Relaxed structures: Zn4GeSi3N8

Biaxial strain was applied to Zn4GeSi3N8 in the (110) plane. Positive strain is tensile. The atoms and the rest of the lattice relaxed, so that the only stress is the imposed one.

Zn4GeSi3N8 (P-4), -0.8% biaxial strain in the (110) plane, relaxed in r2SCAN (VASP):
{"group": "P2", "cell": {"a": 4.465, "b": 8.346, "c": 4.465, "beta": 90.75}, "sites": [["Ge", "1a", 0, 0.4996, 0], ["N", "2e", 0.2059, 0.3676, 0.741], ["N", "2e", 0.2481, 0.1226, 0.3058], ["N", "2e", 0.2603, 0.6334, 0.2054], ["N", "2e", 0.3059, 0.8783, 0.7503], ["Si", "1b", 0, 0.2447, 0.5], ["Si", "1c", 0.5, 0.7549, 0], ["Si", "1d", 0.5, 0.9999, 0.5], ["Zn", "1a", 0, 0.9992, 0], ["Zn", "1b", 0, 0.7553, 0.5], ["Zn", "1c", 0.5, 0.2432, 0], ["Zn", "1d", 0.5, 0.4994, 0.5]]}

Zn4GeSi3N8 (P-4), -0.8% biaxial strain in the (110) plane, relaxed in LDA (VASP):
{"group": "P2", "cell": {"a": 4.411, "b": 8.341, "c": 4.412, "beta": 90.76}, "sites": [["Ge", "1a", 0, 0.4996, 0], ["N", "2e", 0.2098, 0.3682, 0.7414], ["N", "2e", 0.2482, 0.1229, 0.3013], ["N", "2e", 0.2598, 0.6329, 0.2093], ["N", "2e", 0.3014, 0.8781, 0.7502], ["Si", "1b", 0, 0.2451, 0.5], ["Si", "1c", 0.5, 0.7545, 0], ["Si", "1d", 0.5, 0.9999, 0.5], ["Zn", "1a", 0, 0.9991, 0], ["Zn", "1b", 0, 0.7546, 0.5], ["Zn", "1c", 0.5, 0.2436, 0], ["Zn", "1d", 0.5, 0.4993, 0.5]]}

Zn4GeSi3N8 (P-4), +0.8% biaxial strain in the (110) plane, relaxed in r2SCAN (VASP):
{"group": "P2", "cell": {"a": 4.479, "b": 8.481, "c": 4.479, "beta": 90.73}, "sites": [["Ge", "1a", 0, 0.5004, 0], ["N", "2e", 0.205, 0.6325, 0.741], ["N", "2e", 0.2481, 0.8775, 0.3069], ["N", "2e", 0.2603, 0.3667, 0.2045], ["N", "2e", 0.307, 0.1217, 0.7503], ["Si", "1b", 0, 0.7553, 0.5], ["Si", "1c", 0.5, 0.2451, 0], ["Si", "1d", 0.5, 0.0002, 0.5], ["Zn", "1a", 0, 0.0005, 0], ["Zn", "1b", 0, 0.2445, 0.5], ["Zn", "1c", 0.5, 0.7566, 0], ["Zn", "1d", 0.5, 0.5005, 0.5]]}

Zn4GeSi3N8 (P-4), +0.8% biaxial strain in the (110) plane, relaxed in LDA (VASP):
{"group": "P2", "cell": {"a": 4.424, "b": 8.475, "c": 4.425, "beta": 90.74}, "sites": [["Ge", "1a", 0, 0.5004, 0], ["N", "2e", 0.209, 0.6319, 0.7414], ["N", "2e", 0.2482, 0.8771, 0.3023], ["N", "2e", 0.2599, 0.3672, 0.2085], ["N", "2e", 0.3024, 0.1219, 0.7501], ["Si", "1b", 0, 0.7549, 0.5], ["Si", "1c", 0.5, 0.2455, 0], ["Si", "1d", 0.5, 0.0001, 0.5], ["Zn", "1a", 0, 0.0008, 0], ["Zn", "1b", 0, 0.2453, 0.5], ["Zn", "1c", 0.5, 0.7561, 0], ["Zn", "1d", 0.5, 0.5007, 0.5]]}

Zn4GeSi3N8 (P-4), +1.6% biaxial strain in the (110) plane, relaxed in r2SCAN (VASP):
{"group": "P2", "cell": {"a": 4.486, "b": 8.548, "c": 4.487, "beta": 91.45}, "sites": [["Ge", "1a", 0, 0.5007, 0], ["N", "2e", 0.2047, 0.6322, 0.7416], ["N", "2e", 0.2473, 0.8771, 0.3074], ["N", "2e", 0.2611, 0.3663, 0.2038], ["N", "2e", 0.3075, 0.1214, 0.7494], ["Si", "1b", 0, 0.7555, 0.5], ["Si", "1c", 0.5, 0.2452, 0], ["Si", "1d", 0.5, 0.0003, 0.5], ["Zn", "1a", 0, 0.001, 0], ["Zn", "1b", 0, 0.2453, 0.5], ["Zn", "1c", 0.5, 0.7569, 0], ["Zn", "1d", 0.5, 0.501, 0.5]]}

Zn4GeSi3N8 (P-4), +1.6% biaxial strain in the (110) plane, relaxed in LDA (VASP):
{"group": "P2", "cell": {"a": 4.432, "b": 8.542, "c": 4.433, "beta": 91.45}, "sites": [["Ge", "1a", 0, 0.5007, 0], ["N", "2e", 0.2088, 0.6315, 0.742], ["N", "2e", 0.2474, 0.8767, 0.3028], ["N", "2e", 0.2606, 0.3668, 0.2079], ["N", "2e", 0.303, 0.1215, 0.7493], ["Si", "1b", 0, 0.7551, 0.5], ["Si", "1c", 0.5, 0.2457, 0], ["Si", "1d", 0.5, 0.0003, 0.5], ["Zn", "1a", 0, 0.0014, 0], ["Zn", "1b", 0, 0.2459, 0.5], ["Zn", "1c", 0.5, 0.7567, 0], ["Zn", "1d", 0.5, 0.5012, 0.5]]}

Zn4GeSi3N8 (P-4), +1.6% biaxial strain in the (110) plane, other dimensions held, relaxed in r2SCAN (VASP):
{"group": "P2", "cell": {"a": 4.508, "b": 8.548, "c": 4.508, "beta": 90.91}, "sites": [["Ge", "1a", 0, 0.4995, 0], ["N", "2e", 0.2034, 0.6334, 0.2606], ["N", "2e", 0.25, 0.8783, 0.6919], ["N", "2e", 0.2589, 0.3675, 0.796], ["N", "2e", 0.308, 0.1226, 0.2479], ["Si", "1b", 0, 0.7549, 0.5], ["Si", "1c", 0.5, 0.2446, 0], ["Si", "1d", 0.5, 0.9998, 0.5], ["Zn", "1a", 0, 0.9994, 0], ["Zn", "1b", 0, 0.2434, 0.5], ["Zn", "1c", 0.5, 0.7553, 0], ["Zn", "1d", 0.5, 0.4994, 0.5]]}

Zn4GeSi3N8 (P-4), +1.6% biaxial strain in the (110) plane, other dimensions held, relaxed in LDA (VASP):
{"group": "P2", "cell": {"a": 4.453, "b": 8.542, "c": 4.453, "beta": 90.91}, "sites": [["Ge", "1a", 0, 0.4995, 0], ["N", "2e", 0.2075, 0.6329, 0.2601], ["N", "2e", 0.2501, 0.8781, 0.6966], ["N", "2e", 0.2585, 0.3681, 0.7919], ["N", "2e", 0.3033, 0.1229, 0.248], ["Si", "1b", 0, 0.7545, 0.5], ["Si", "1c", 0.5, 0.245, 0], ["Si", "1d", 0.5, 0.9998, 0.5], ["Zn", "1a", 0, 0.9992, 0], ["Zn", "1b", 0, 0.2439, 0.5], ["Zn", "1c", 0.5, 0.7546, 0], ["Zn", "1d", 0.5, 0.4993, 0.5]]}
